Relaxed structures: Cu2CdSnSe3Te

The Se and Te atoms of Cu2CdSnSe3Te were arranged in different patterns on the sites that they share. All patterns used one cell of 16 atoms with 8 of these sites, and the atoms and the lattice relaxed.

Cu2CdSnSe3Te (Cm), relaxed in PBEsol (GPAW):
{"group": "Cm", "cell": {"a": 8.365, "b": 8.345, "c": 7.125, "beta": 125.47}, "sites": [["Cd", "2a", 0.4965, 0, 0.4789], ["Cu", "4b", 0.0025, 0.2374, 0.001], ["Se", "2a", 0.3839, 0.5, 0.77], ["Se", "4b", 0.3543, 0.2551, 0.2075], ["Sn", "2a", 0.4821, 0.5, 0.4853], ["Te", "2a", 0.3873, 0, 0.7806]]}

Cu2CdSnSe3Te (Ama2), relaxed in PBEsol (GPAW):
{"group": "Ama2", "cell": {"a": 8.35, "b": 8.348, "c": 11.635}, "sites": [["Cd", "4b", 0.25, 0.2386, 0.9804], ["Cu", "4a", 0, 0, 0.2313], ["Cu", "4a", 0, 0, 0.752], ["Se", "4b", 0.25, 0.494, 0.6252], ["Se", "8c", 0.005, 0.2455, 0.3452], ["Sn", "4b", 0.25, 0.2519, 0.4837], ["Te", "4b", 0.25, 0.4955, 0.1319]]}

Cu2CdSnSe3Te (Amm2), relaxed in PBEsol (GPAW):
{"group": "Amm2", "cell": {"a": 8.366, "b": 8.35, "c": 11.615}, "sites": [["Cd", "2a", 0, 0, 0.7384], ["Cd", "2b", 0.5, 0, 0.2483], ["Cu", "8f", 0.25, 0.2375, 0.4822], ["Se", "4c", 0.2526, 0, 0.5971], ["Se", "4d", 0, 0.2459, 0.379], ["Se", "4e", 0.5, 0.2439, 0.8788], ["Sn", "2a", 0, 0, 0.2438], ["Sn", "2b", 0.5, 0, 0.7358], ["Te", "4c", 0.2515, 0, 0.0925]]}

Cu2CdSnSe3Te (Aem2), relaxed in PBEsol (GPAW):
{"group": "Aem2", "cell": {"a": 8.361, "b": 8.338, "c": 11.62}, "sites": [["Cd", "4c", 0.2595, 0.25, 0.9933], ["Cu", "4a", 0, 0, 0.2201], ["Cu", "4b", 0.5, 0, 0.2435], ["Se", "4c", 0.4983, 0.25, 0.3472], ["Se", "8d", 0.2577, 0.005, 0.629], ["Sn", "4c", 0.2602, 0.25, 0.4899], ["Te", "4c", 0.0004, 0.25, 0.8429]]}
